Relaxed structures: RhCo4

The amount of Fe in RhCo4 was varied, by putting it in place of one Co atom (site 1 of 5) in cells of 30 and 10 atoms. In each cell the atoms and the lattice relaxed.

RhCo4 (P-6m2), spin-polarized, relaxed in PBEsol:
{"group": "P-6m2", "cell": {"a": 2.538, "c": 20.136}, "sites": [["Co", "1b", 0, 0, 0.5], ["Co", "1c", "1/3", "2/3", 0], ["Co", "2g", 0, 0, 0.3062], ["Co", "2h", "1/3", "2/3", 0.2102], ["Co", "2h", "1/3", "2/3", 0.4033], ["Rh", "2g", 0, 0, 0.1047]]}

Fe substituting for Co (site 1 of 5) in RhCo4 (P-6m2), 4.17% Fe, spin-polarized, relaxed in PBEsol:
{"group": "P31m", "cell": {"a": 4.396, "c": 20.162}, "sites": [["Co", "1a", 0, 0, 0.3057], ["Co", "1a", 0, 0, 0.5], ["Co", "2b", "1/3", "2/3", 0.306], ["Co", "2b", "1/3", "2/3", 0.4992], ["Co", "2b", "1/3", "2/3", 0.6939], ["Co", "3c", 0, 0.3328, 0.0003], ["Co", "3c", 0, 0.333, 0.403], ["Co", "3c", 0, 0.3334, 0.2101], ["Co", "3c", 0, 0.3351, 0.596], ["Co", "3c", 0, 0.3355, 0.7907], ["Fe", "1a", 0, 0, 0.694], ["Rh", "1a", 0, 0, 0.1046], ["Rh", "1a", 0, 0, 0.8947], ["Rh", "2b", "1/3", "2/3", 0.105], ["Rh", "2b", "1/3", "2/3", 0.8964]]}

Fe substituting for Co (site 1 of 5) in RhCo4 (P-6m2), 12.5% Fe, spin-polarized, relaxed in PBEsol:
10
Lattice="2.5404 0 0 -1.2702 2.2001 0 0 0 20.2444" pbc="T T T"
Co 0 1.467 0.022
Rh 0 0 2.132
Co 0 1.467 4.254
Co 0 0 6.183
Co 0 1.467 8.14
Co 0 0 10.086
Co 0 1.467 12.028
Fe 0 0 14.043
Co 0 1.467 16.05
Rh 0 0 18.164

Fe substituting for Co (site 1 of 5) in RhCo4 (P-6m2), 12.5% Fe, spin-polarized, relaxed in HSE06 (doubtful: the run may have ended in a false, metastable or unconverged electronic or spin state):
10
Lattice="2.6736 0 0 -1.3368 2.3154 0 0 0 20.4384" pbc="T T T"
Co 0 1.544 0.002
Rh 0 0 2.121
Co 0 1.544 4.242
Co 0 0 6.168
Co 0 1.544 8.258
Co 0 0 10.177
Co 0 1.544 12.276
Fe 0 0 14.191
Co 0 1.544 16.192
Rh 0 0 18.347
